Cubic V6RuPd from first principles

The starting structure is a calculated one, made by putting other elements into a structure from the Materials Project or the Crystallography Open Database and relaxing it with the learned potential PET-OMat.

Method
Structure relaxed by r2SCAN in the program VASP. Also run on that structure: RPA@r2SCAN (VASP). Relaxed separately: PBEsol (VASP) and the machine-learned potential MACE-MPA-0.

Computing times, on virtual CPUs of a shared Intel Xeon server
Method | k-points | One run
r2SCAN (VASP) | 9×9×9 | not given
r2SCAN (GPAW) | 9×9×9 | 5.3 min on 8 CPUs
PBEsol (VASP) | 9×9×9 | not given
r2SCAN+rVV10 (VASP) | 9×9×9 | not given
OFR2 (VASP) | 9×9×9 | not given
RPA@r2SCAN (VASP) | n/a | not given
MACE-MPA-0 | n/a | under 1 s on 1 CPU
PBEsol+DMFT (w2dynamics) | 10×10×10 | not given
One run is the wall time to compute the 8-atom cell from scratch, at fixed geometry with those k-points, plus any analysis of its bands, orbitals and charges, which differs between methods. The RPA's time for a cell covers about twenty starts of its program, on the primitive cell and several k-meshes, which count as one run. DMFT's k-points and times are for primitive cells, which can have fewer atoms, and one run covers its bands and all the iterations of its loop.

The RPA's numerical error is about 5 meV per atom in a crystal with a clear gap and 15 in one without, or at times three times that, so it doesn't resolve smaller differences. The density of states is a broadened average over interpolated bands, and can be 20% or more from the value at the Fermi level itself.

Structure
data_V6RuPd
_symmetry_space_group_name_H-M 'Pm-3'
_symmetry_Int_Tables_number 200
_cell_length_a 4.766
_cell_length_b 4.766
_cell_length_c 4.766
_cell_angle_alpha 90
_cell_angle_beta 90
_cell_angle_gamma 90
loop_
_atom_site_label
_atom_site_fract_x
_atom_site_fract_y
_atom_site_fract_z
V1 0 0.5 0.2472
Ru1 0 0 0
Pd1 0.5 0.5 0.5

Stability
At 0 K, MACE-MPA-0 finds no imaginary vibration in a supercell of 64 atoms.

Properties
Property | Method and value
Formation energy (eV/atom) | r2SCAN gives −0.238, PBEsol gives −0.222, RPA@r2SCAN gives −0.232, MACE-MPA-0 gives −0.220
Volume per atom (Å³) | r2SCAN gives 13.53, PBEsol gives 13.24, MACE-MPA-0 gives 13.48
Bulk modulus (GPa) | MACE-MPA-0 gives 186
Density of states at E_F (states/eV per atom) | r2SCAN gives 0.77, PBEsol gives 0.86

It has no band gap in r2SCAN, and the states at the Fermi level are mainly V d. Dynamical mean-field theory (PBEsol+DMFT in w2dynamics; U = 5.1 eV and J = 0.7 eV on Pd d; U = 4.7 eV and J = 0.62 eV on Ru d; U = 4.9 eV and J = 0.64 eV on V d) describes the paramagnet at 600 K. Such results depend on U and J. The paramagnet is a Fermi liquid. It has a mass enhancement of 1.3 and no large unscreened d moment.